Ti4AuGaC2 (P-6m2)

This crystal was built from Ti4AuInC2 (P-6m2) by replacing In by Ga.

How was it computed?
Structure relaxed by r2SCAN in our DFT code. Relaxed separately: the hybrid HSE06 (our DFT code).

Computing times, on virtual CPUs of a shared AMD EPYC server
Method | k-points | One run
r2SCAN (our DFT code) | 13×13×3 | 61 s on 1 CPU
MS2 (GPAW) | 13×13×3 | not given
HSE06 (our DFT code) | 11×11×3 | 83 s on 6 CPUs
HISS (our DFT code) | 11×11×3 | 78 s on 6 CPUs
One run is the wall time to compute the 8-atom cell from scratch, at fixed geometry with those k-points, plus any analysis of its bands, orbitals and charges, which differs between methods.

The formation energy's elemental references include diamond-cubic C. The resistivity is only the part that phonons cause in a perfect, ordered crystal, by the Boltzmann equation with harmonic phonons and no thermal expansion. In tests, half of 74 compounds measured 1.1 to 2 times r2SCAN's value, or 1.2 to 2.1 times PBEsol's, in part from their defects. A quarter measured more, carbides often several times as much, and a few about a third less than was computed. Spin-orbit coupling is left out, and can matter with Au: in tests with Ta, W, Re, Ir and Pt, leaving it out put the resistivity 4 to 36% low. The mean over directions is the inverse of the mean conductivity, and is near a polycrystal's value. HSE06 tends to make a metal's bands too wide and its moments too large, so a GGA is often nearer to measurement.

Where are the atoms?
{"space_group": "P-6m2 (No. 187)", "abc_angstrom": [3.064, 3.064, 13.5], "angles": [90, 90, 120], "sites": [["C", "2h", 0.3333, 0.6667, 0.2525], ["Ti", "2i", 0.6667, 0.3333, 0.3377], ["Ti", "2g", 0, 0, 0.1665], ["Ga", "1b", 0, 0, 0.5], ["Au", "1e", 0.6667, 0.3333, 0]]}

What does the calculation predict?
Property | r2SCAN | HSE06
Formation energy (eV/atom) | −0.826 | −0.822
Volume per atom (Å³) | 13.72 | 13.59
Resistivity from phonons at 300 K (mean over directions), in μΩ cm | 50.3 | n/a

It has no band gap in r2SCAN, and the states at the Fermi level are mainly Ti d. It has none in HSE06 or HISS either.

What is known of its stability?
At 0 K, r2SCAN finds no imaginary vibration in a supercell of 400 atoms.